Relaxed structures: Pb2CuHgO4

In Pb2CuHgO4, every Hg atom was replaced by Mg, Zn or Cd. Each began in the structure of Pb2CuHgO4, and the atoms and the lattice relaxed within its symmetry.

Pb2CuHgO4 (P4/mmm), unstable to distortion according to a learned potential, relaxed in PBE:
{"group": "P4/mmm", "cell": {"a": 3.86, "c": 9.257}, "sites": [["Cu", "1b", 0, 0, 0.5], ["Hg", "1a", 0, 0, 0], ["O", "2e", 0, 0.5, 0.5], ["O", "2g", 0, 0, 0.2159], ["Pb", "2h", 0.5, 0.5, 0.3078]]}
